CoPd2 (C2/m)

The starting structure is a calculated one from the Alexandria database (agm005540890).

How was it computed?
We optimised the atoms and lattice with plane-wave r2SCAN in our DFT code, keeping the symmetry. We then ran the hybrid HSE06 (our DFT code) and PBEsol+SOC (VASP) on the result. For comparison we relaxed it with PBEsol (our DFT code).

Computing times, on virtual CPUs of a shared AMD EPYC server
Method | k-points | One run
r2SCAN (our DFT code) | 14×14×7 | 95 s on 4 CPUs
r2SCAN (VASP) | 14×14×7 | not given
PBEsol (our DFT code) | 14×14×7 | 82 s on 2 CPUs
PBEsol+SOC (VASP) | 14×14×7 | not given
r2SCAN-L (VASP) | 14×14×7 | not given
LAK (VASP) | 14×14×7 | not given
HSE06 (our DFT code) | 13×13×7 | 2.1 min on 16 CPUs
HSE12s (our DFT code) | 13×13×7 | 2.9 min on 16 CPUs
One run is the wall time to compute the 6-atom cell from scratch, at fixed geometry with those k-points, plus any analysis of its bands, orbitals and charges, which differs between methods.

r2SCAN tends to overstate a metal's moments. HSE06 tends to make a metal's bands too wide and its moments too large, so a GGA is often nearer to measurement. The density of states is a broadened average over interpolated bands, and can be 20% or more from the value at the Fermi level itself. The spins were started parallel.

Where are the atoms?
The crystal is monoclinic (C2/m). Its primitive cell in extended XYZ format, in Å:
6
Lattice="0 -2.7298 0 -5.1129 1.3649 0.0154 1.7561 0 -5.9617" pbc="T T T"
Co -1.783 -1.365 -5.768
Co -1.573 0 -0.178
Pd -2.585 -1.365 -2.168
Pd -0.772 0 -3.778
Pd 0.182 -1.365 -1.544
Pd -3.539 0 -4.402

What does the calculation predict?
Formation energy (eV/atom): r2SCAN gives −0.011, PBEsol gives 0.033
Spin moment per atom (μB): r2SCAN gives 0.90, HSE06 gives 0.94, PBEsol gives 0.87, PBEsol+SOC gives 0.86
Volume per atom (Å³): r2SCAN gives 13.86, PBEsol gives 13.41
Bulk modulus (GPa): PBEsol gives 205
Density of states at E_F (states/eV per atom): r2SCAN gives 0.77, HSE06 gives 0.30, PBEsol gives 0.95, PBEsol+SOC gives 1.02
Shear modulus (GPa): PBEsol gives 71
Debye temperature from elasticity (K): PBEsol gives 354
Highest phonon at Γ (cm⁻¹): PBEsol gives 265

It has no band gap in r2SCAN, and the states at the Fermi level are mainly Co d and Pd d. It has none in HSE06 or HSE12s either.

What is known of its stability?
At 0 K, PBEsol finds no imaginary vibration at the zone centre.